Computed properties of Mn3NbZn8 (P3m1)

This crystal was modelled from Ti3NbZn8 (P3m1) by replacing Ti by Mn.

Structure relaxed by r2SCAN in the program VASP. Relaxed separately: PBEsol (VASP) and the machine-learned potential PET-OMat-S.

Computing times, on virtual CPUs of a shared Intel Xeon server
Method | k-points | One run
r2SCAN (VASP) | 8×8×4 | not given
r2SCAN (GPAW) | 8×8×4 | 12 min on 8 CPUs
PBEsol (VASP) | 8×8×4 | not given
PET-OMat-S | n/a | under 1 s on 1 CPU
PBEsol+DMFT (w2dynamics) | 8×8×4 | not given
One run is the wall time to compute the 12-atom cell from scratch, at fixed geometry with those k-points, plus any analysis of its bands, orbitals and charges, which differs between methods. DMFT's k-points and times are for primitive cells, which can have fewer atoms, and one run covers its bands and all the iterations of its loop.

r2SCAN tends to overstate a metal's moments. The formation energy's elemental references include antiferromagnetic fcc Mn. The density of states is a broadened average over interpolated bands, and can be 20% or more from the value at the Fermi level itself. The spins were started parallel, and another order may lie lower.

The crystal is trigonal (P3m1). Its primitive cell in extended XYZ format, in Å:
12
Lattice="4.9853 0 0 -2.4926 4.3174 0 0 0 8.1336" pbc="T T T"
Mn 0 0 8.035
Mn 0 0 3.003
Mn 0 2.878 4.2
Zn 2.493 1.439 3.513
Zn 2.493 1.439 7.608
Zn 1.209 2.18 1.501
Zn 0 4.274 1.501
Zn -1.209 2.18 1.501
Zn 3.769 0.702 5.55
Zn 2.493 2.912 5.55
Zn 1.217 0.702 5.55
Nb 0 2.878 7.072

Property | r2SCAN | PBEsol | PET-OMat-S
Formation energy (eV/atom) | −0.087 | 0.062 | 0.026
Spin moment per atom (μB) | 0.79 | 0.65 | n/a
Volume per atom (Å³) | 14.59 | 13.72 | 14.64
Bulk modulus (GPa) | n/a | n/a | 89
Density of states within 0.4 eV of E_F (states/eV per atom) | 0.44 | 0.54 | n/a

It has no band gap in r2SCAN. Dynamical mean-field theory (PBEsol+DMFT in w2dynamics; U = 6 eV and J = 0.76 eV on Mn d; U = 3 eV and J = 0.48 eV on Nb d) describes the paramagnet at 600 K. Such results depend on U and J. The paramagnet is a bad metal, in which d electrons of Mn scatter too strongly to form quasiparticles, so it has no mass enhancement. It has unscreened d moments of up to 3.6 μB.

At 0 K, PET-OMat-S finds no imaginary vibration in a supercell of 48 atoms.